Relaxed structures: MgV2O4

In MgV2O4, every O atom was replaced by S or Se. Each began in the structure of MgV2O4, and the atoms and the lattice relaxed within its symmetry.

MgV2O4 (Fd-3m), spin-polarized, not the ground state, relaxed in r2SCAN (VASP):
{"group": "Fd-3m", "origin": 2, "cell": {"a": 8.397}, "sites": [["Mg", "8a", 0.125, 0.125, 0.125], ["O", "32e", 0.0095, 0.0095, 0.7405], ["V", "16d", 0, 0, 0.5]]}

MgV2S4 (Fd-3m), spin-polarized, unstable to distortion according to a learned potential, relaxed in r2SCAN (VASP):
{"group": "Fd-3m", "origin": 2, "cell": {"a": 10.225}, "sites": [["Mg", "8a", 0.125, 0.125, 0.125], ["S", "32e", 0.0108, 0.0108, 0.7392], ["V", "16d", 0, 0, 0.5]]}

MgV2S4 (Fd-3m), spin-polarized, unstable to distortion according to a learned potential, relaxed in PBEsol (VASP):
{"group": "Fd-3m", "origin": 2, "cell": {"a": 10.123}, "sites": [["Mg", "8a", 0.125, 0.125, 0.125], ["S", "32e", 0.0117, 0.0117, 0.7383], ["V", "16d", 0, 0, 0.5]]}

MgV2Se4 (Fd-3m), spin-polarized, unstable to distortion according to a learned potential, relaxed in PBEsol (VASP):
{"group": "Fd-3m", "origin": 2, "cell": {"a": 10.659}, "sites": [["Mg", "8a", 0.125, 0.125, 0.125], ["Se", "32e", 0.0116, 0.0116, 0.7384], ["V", "16d", 0, 0, 0.5]]}
